Relaxed structures: VTiCN

Films of VTiCN with (11-20) faces were cut to different thicknesses. Each has the bulk's composition, and bare surfaces. The in-plane lattice was held at the bulk's, and all atoms relaxed.

VTiCN (R3m), relaxed in LDA (Quantum ESPRESSO):
{"group": "R3m", "cell": {"a": 2.923, "c": 14.382}, "sites": [["C", "3a", 0, 0, 0.7474], ["N", "3a", 0, 0, 0.2517], ["Ti", "3a", 0, 0, 0.499], ["V", "3a", 0, 0, 0.0019]]}

The (11-20) surface of VTiCN (R3m), 4.4 Å film, relaxed in LDA (Quantum ESPRESSO):
12
Lattice="5.0821 -0.0003 0 -1.6806 4.7752 0 0 0 15.9227" pbc="T T F"
C 0.73 1.224 6.447
N 2.608 3.542 6.53
Ti 0.961 4.733 6.589
V 4.182 2.402 6.726
V 0.05 0.083 7.961
N 3.399 1.169 7.961
Ti 1.699 2.37 7.961
C 0 3.611 7.961
V 4.182 2.402 9.197
Ti 0.961 4.733 9.334
N 2.608 3.542 9.393
C 0.73 1.224 9.475

The (11-20) surface of VTiCN (R3m), 5.8 Å film, relaxed in LDA (Quantum ESPRESSO):
16
Lattice="5.0821 -0.0003 0 -1.6806 4.7752 0 0 0 17.3841" pbc="T T F"
C 0.726 1.232 6.462
N 2.609 3.547 6.539
Ti 0.945 4.752 6.601
V 4.2 2.389 6.762
V 0.043 0.024 7.854
N 3.407 1.175 7.931
Ti 1.687 2.386 7.909
C -0.01 3.594 7.924
C 0.83 1.207 9.46
V -0.798 2.412 9.531
N 2.567 3.563 9.454
Ti 0.847 4.774 9.475
V 5.04 0.001 10.622
N 3.449 1.159 10.846
Ti 1.785 2.364 10.783
C -0.115 3.62 10.922

The (11-20) surface of VTiCN (R3m), 7.3 Å film, relaxed in LDA (Quantum ESPRESSO):
20
Lattice="5.0821 -0.0003 0 -1.6806 4.7752 0 0 0 18.8455" pbc="T T F"
C 0.746 1.228 6.458
N 2.605 3.543 6.512
Ti 0.951 4.747 6.604
V 4.177 2.419 6.755
V 0.042 0.07 7.806
N 3.414 1.184 7.946
Ti 1.71 2.398 7.923
C -0.022 3.583 7.939
C 0.803 1.162 9.423
V -0.803 2.316 9.423
N 2.54 3.55 9.423
Ti 0.845 4.763 9.423
N 3.414 1.184 10.899
Ti 1.71 2.398 10.923
C -0.022 3.583 10.907
V 0.042 0.07 11.04
V 4.177 2.419 12.09
Ti 0.951 4.747 12.241
N 2.605 3.543 12.334
C 0.746 1.228 12.387

The (11-20) surface of VTiCN (R3m), 8.8 Å film, relaxed in LDA (Quantum ESPRESSO):
24
Lattice="5.0821 -0.0003 0 -1.6806 4.7752 0 0 0 20.3069" pbc="T T F"
C 0.735 1.235 6.452
N 2.619 3.536 6.509
Ti 0.954 4.745 6.597
V 4.181 2.408 6.743
V 0.048 0.064 7.836
N 3.403 1.178 7.944
Ti 1.7 2.396 7.92
C -0.011 3.596 7.931
C 0.805 1.167 9.417
V -0.82 2.366 9.378
N 2.569 3.579 9.439
Ti 0.844 4.767 9.425
N 3.409 1.192 10.868
Ti 1.684 2.379 10.882
C -0.035 3.555 10.89
V -1.66 4.753 10.929
Ti 2.54 0.008 12.387
C 0.829 1.208 12.375
N 2.563 3.566 12.363
V -0.792 2.452 12.471
V 5.021 0.02 13.564
Ti 1.795 2.357 13.71
N 3.459 1.149 13.798
C -0.106 3.623 13.855
